Computed properties of SrSbAsO6 (P312)

The starting structure is a calculated one from the Alexandria database (agm005093983).

Method
We optimised the atoms and lattice with plane-wave r2SCAN in our DFT code, keeping the symmetry. We then ran the hybrid HSE06 (our DFT code) on the result. For comparison we relaxed it with PBEsol (VASP).

Computing times, on virtual CPUs of a shared AMD EPYC server
Method | k-points | One run
r2SCAN (our DFT code) | 6×6×5 | 41 s on 1 CPU
PBEsol (VASP) | 6×6×5 | not given
LAK (VASP) | 6×6×5 | not given
HSE06 (our DFT code) | 3×3×3 | 33 s on 1 CPU
HISS (our DFT code) | 3×3×3 | 39 s on 1 CPU
HSE06+BSE (VASP) | 6×6×5 | not given
One run is the wall time to compute the 9-atom cell from scratch, at fixed geometry with those k-points, plus any analysis of its bands, orbitals and charges, which differs between methods. The time of a method with +BSE in its name includes its semilocal bands and screening, but not the run whose gap it borrows.

Spin-orbit coupling is left out of the properties listed below, though the crystal holds Sb.

Structure
{"space_group": "P312 (No. 149)", "abc_angstrom": [5.088, 5.088, 5.42], "angles": [90, 90, 120], "sites": [["O", "6l", 0.3897, 0.0204, 0.303], ["As", "1f", 0.6667, 0.3333, 0.5], ["Sr", "1a", 0, 0, 0], ["Sb", "1d", 0.3333, 0.6667, 0.5]]}

Stability
At 0 K, r2SCAN finds no imaginary vibration at the zone centre.

Properties
Property | Method and value
Band gap (eV) | r2SCAN gives 3.91, HSE06 gives 5.06, PBEsol gives 3.08
Formation energy (eV/atom) | r2SCAN gives −1.992, PBEsol gives −1.944
Volume per atom (Å³) | r2SCAN gives 13.51, PBEsol gives 13.57
Mean static permittivity | r2SCAN gives 9.3, PBEsol gives 9.8
Bulk modulus (GPa) | PBEsol gives 108
Harmonic-mean electron mass (m_e) | r2SCAN gives 0.430, PBEsol gives 0.413

In r2SCAN the gap is indirect; the valence edge is mainly O p; the conduction edge is mainly Sr s, O p and O s. PBEsol+D4 in our DFT code has no result, as its dispersion term jumps near this geometry. r2SCAN+D4 in our DFT code has no result, as its dispersion term jumps near this geometry. Excitons were added by the Bethe-Salpeter equation (HSE06+BSE, in VASP), on r2SCAN bands moved rigidly to the gap of HSE06. In tests, such excitons' binding energies lay 10 to 90% above those of published calculations. The ions are held still. In a polar crystal their screening weakens the real binding, at times severalfold if it is well under 1 eV. The equation's k-mesh and limited bands can put its refractive index 5% off, or 10% near the absorption edge. HSE06's gap is often 1 to 3 eV too narrow in a wide-gap crystal, and about 1 eV in a thin film, which puts the excitons too low by as much, and an index up to 15% too high. In HSE06+BSE, the lowest direct exciton's binding energy is 0.88 eV, the lowest bright exciton's energy is 4.37 eV and the mean refractive index at 589 nm is 1.89. The binding energy counts from the smallest direct gap, and that exciton is bright. The cohesive energies that follow leave out zero-point motion and spin-orbit coupling. Auxiliary-field quantum Monte Carlo (AFQMC, in our DFT code with VASP) gives a cohesive energy of 4.68 ± 0.08 eV/atom at the r2SCAN geometry, while PBEsol gives 5.06, r2SCAN gives 4.66, Hartree-Fock gives 2.38 and the RPA on Hartree-Fock's orbitals gives 4.17.